Relaxed structures: AlCu

In AlCu, one Cu atom in 18 was replaced by Mn, Pd or Au. All runs used one cell of 36 atoms, in which the atoms and the lattice relaxed.

AlCu (P63/mmc), relaxed in PBEsol (VASP):
{"group": "P6_3/mmc", "cell": {"a": 2.75, "c": 8.089}, "sites": [["Al", "2d", "1/3", "2/3", 0.75], ["Cu", "2a", 0, 0, 0]]}

AlCu (P63/mmc), relaxed in LAK (VASP):
{"group": "P6_3/mmc", "cell": {"a": 2.755, "c": 8.266}, "sites": [["Al", "2d", "1/3", "2/3", 0.75], ["Cu", "2a", 0, 0, 0]]}

Mn substituting for Cu in AlCu (P63/mmc), 1 in 18, spin-polarized, relaxed in PBEsol (VASP):
{"group": "P-3m1", "cell": {"a": 8.275, "c": 8.032}, "sites": [["Al", "6i", 0.1109, 0.2219, 0.2442], ["Al", "6i", 0.1115, 0.5558, 0.2551], ["Al", "6i", 0.2216, 0.4432, 0.7518], ["Cu", "1b", 0, 0, 0.5], ["Cu", "2d", "1/3", "2/3", 0.0033], ["Cu", "2d", "1/3", "2/3", 0.5045], ["Cu", "6g", 0, 0.3396, 0], ["Cu", "6h", 0, 0.328, 0.5], ["Mn", "1a", 0, 0, 0]]}

Pd substituting for Cu in AlCu (P63/mmc), 1 in 18, relaxed in PBEsol (VASP):
{"group": "P-3m1", "cell": {"a": 8.27, "c": 8.084}, "sites": [["Al", "6i", 0.1119, 0.2238, 0.2499], ["Al", "6i", 0.112, 0.556, 0.2521], ["Al", "6i", 0.2222, 0.4445, 0.75], ["Cu", "1b", 0, 0, 0.5], ["Cu", "2d", "1/3", "2/3", 0.0005], ["Cu", "2d", "1/3", "2/3", 0.5018], ["Cu", "6g", 0, 0.3391, 0], ["Cu", "6h", 0, 0.3326, 0.5], ["Pd", "1a", 0, 0, 0]]}

Au substituting for Cu in AlCu (P63/mmc), 1 in 18, relaxed in PBEsol (VASP):
{"group": "P-3m1", "cell": {"a": 8.283, "c": 8.13}, "sites": [["Al", "6i", 0.1122, 0.5561, 0.2505], ["Al", "6i", 0.1132, 0.2264, 0.2552], ["Al", "6i", 0.2226, 0.4451, 0.7494], ["Au", "1a", 0, 0, 0], ["Cu", "1b", 0, 0, 0.5], ["Cu", "2d", "1/3", "2/3", 0.5007], ["Cu", "2d", "1/3", "2/3", 0.9994], ["Cu", "6g", 0, 0.3396, 0], ["Cu", "6h", 0, 0.3361, 0.5]]}

Au substituting for Cu in AlCu (P63/mmc), 1 in 18, relaxed in LAK (VASP):
{"group": "P-3m1", "cell": {"a": 8.315, "c": 8.303}, "sites": [["Al", "6i", 0.1119, 0.556, 0.2503], ["Al", "6i", 0.1129, 0.2257, 0.2546], ["Al", "6i", 0.2227, 0.4454, 0.7492], ["Au", "1a", 0, 0, 0], ["Cu", "1b", 0, 0, 0.5], ["Cu", "2d", "1/3", "2/3", 0.4999], ["Cu", "2d", "1/3", "2/3", 0.9996], ["Cu", "6g", 0, 0.3391, 0], ["Cu", "6h", 0, 0.336, 0.5]]}
